Computed properties of BaSrTl4S4 (P2/m)

BaSrTl4S4 was built from BaTl2S2 (R-3m) by replacing 50% of the Ba by Sr in an ordered pattern.

We optimised the atoms and lattice with plane-wave r2SCAN+rVV10 in our DFT code, keeping the symmetry. We then ran the hybrid HSE06 (our DFT code) on the result. For comparison we relaxed it with rVV10 (our DFT code).

Computing times, on virtual CPUs of a shared AMD EPYC server
Method | k-points | One run
r2SCAN+rVV10 (our DFT code) | 6×4×3 | 75 s on 1 CPU
r2SCAN+rVV10 (VASP) | 6×4×3 | not given
rVV10 (our DFT code) | 6×4×3 | 49 s on 1 CPU
r2SCAN+rVV10+SOC (our DFT code) | 6×4×3 | 60 s on 2 CPUs
DD-r2SCANH (VASP) | 3×2×2 | not given
HSE06 (our DFT code) | 3×2×2 | 52 s on 1 CPU
One run is the wall time to compute the 10-atom cell from scratch, at fixed geometry with those k-points, plus any analysis of its bands, orbitals and charges, which differs between methods. One run of DD-r2SCANH (VASP) leaves out the run for its permittivity.

Spin-orbit coupling is left out of the properties listed below, though the crystal holds Tl. The formation energy's elemental references include the S8 molecule.

Band gap (eV): r2SCAN+rVV10 gives 1.78, HSE06 gives 2.09, rVV10 gives 1.45
Formation energy (eV/atom): r2SCAN+rVV10 gives −1.275, rVV10 gives −1.189
Volume per atom (Å³): r2SCAN+rVV10 gives 29.92, rVV10 gives 30.93
Bulk modulus (GPa): r2SCAN+rVV10 gives 29, rVV10 gives 30
Harmonic-mean electron mass (m_e): rVV10 gives 0.326

In r2SCAN+rVV10 the gap is nearly direct in this ordered cell; the valence edge is mainly S p and Tl s. BEEF-vdW in the program VASP disagrees on the volume per atom, giving 33.63 Å³.

At 0 K, rVV10 finds no imaginary vibration at the zone centre. Its r2SCAN+rVV10 energy of mixing from BaTl2S2 and SrTl2S2 in the R-3m structure is +4 meV/atom.

The crystal is monoclinic (P2/m). Its primitive cell in POSCAR format:
BaSrTl4S4
1.0
4.3022 0 0
0 -7.4722 0.0047
0 2.4965 -9.3083
S Sr Ba Tl
4 1 1 4
Direct
0.5 0.095 0.8131
0 0.6104 0.8036
0.5 0.905 0.1869
0 0.3896 0.1964
0 0 0
0.5 0.5 0
0 0.7904 0.3613
0.5 0.2864 0.368
0 0.2096 0.6387
0.5 0.7136 0.632